Computed properties of Hf2ZrNb2S10 (Cm)

The starting structure is that of HfS2 (P-3m1), with 2/5 of the Hf replaced by Nb and 1/5 of the Hf replaced by Zr in one ordered arrangement.

Method
Structure relaxed by PBE+D3(BJ) in a DFT program. Relaxed separately: r2SCAN+D3(BJ).

Computing times, on virtual CPUs of a shared Intel Xeon (Granite Rapids) server
Method | k-points | One run
PBE+D3(BJ) | 9×6×9 | 2.3 min on 16 CPUs
r2SCAN+D3(BJ) | 9×6×9 | 71 s on 16 CPUs
One run is the wall time to compute the 15-atom cell from scratch, at fixed geometry with those k-points, plus any analysis of its bands, orbitals and charges, which differs between methods.

The density of states is a broadened average over interpolated bands, and can be 20% or more from the value at the Fermi level itself. The formation energy's elemental references include the S8 molecule.

Structure
The crystal is monoclinic (Cm). Its primitive cell in extended XYZ format, in Å:
15
Lattice="0 -3.4908 0 0.0068 0 5.7264 -15.1469 1.7455 -0.0177" pbc="T T T"
S -1.047 -1.745 1.487
S -14.109 0 4.21
S -4.187 0 1.529
S -2.094 0 4.277
S -7.085 -1.745 1.56
S -5.181 -1.745 4.279
S -9.948 0 1.448
S -8.052 0 4.155
S -13.069 -1.745 1.438
S -10.934 -1.745 4.158
Zr -11.984 0 5.665
Nb -6.213 0 0.022
Nb -8.938 -1.745 5.694
Hf -15.138 -1.745 5.704
Hf -3.142 -1.745 0.042

Properties
Formation energy (eV/atom): PBE+D3(BJ) gives −1.449, r2SCAN+D3(BJ) gives −1.610
Volume per atom (Å³): PBE+D3(BJ) gives 20.19, r2SCAN+D3(BJ) gives 21.07
Density of states within 0.4 eV of E_F (states/eV per atom): PBE+D3(BJ) gives 0.30, r2SCAN+D3(BJ) gives 0.30

It has no band gap in PBE+D3(BJ), and the states at the Fermi level are mainly Nb d and S p.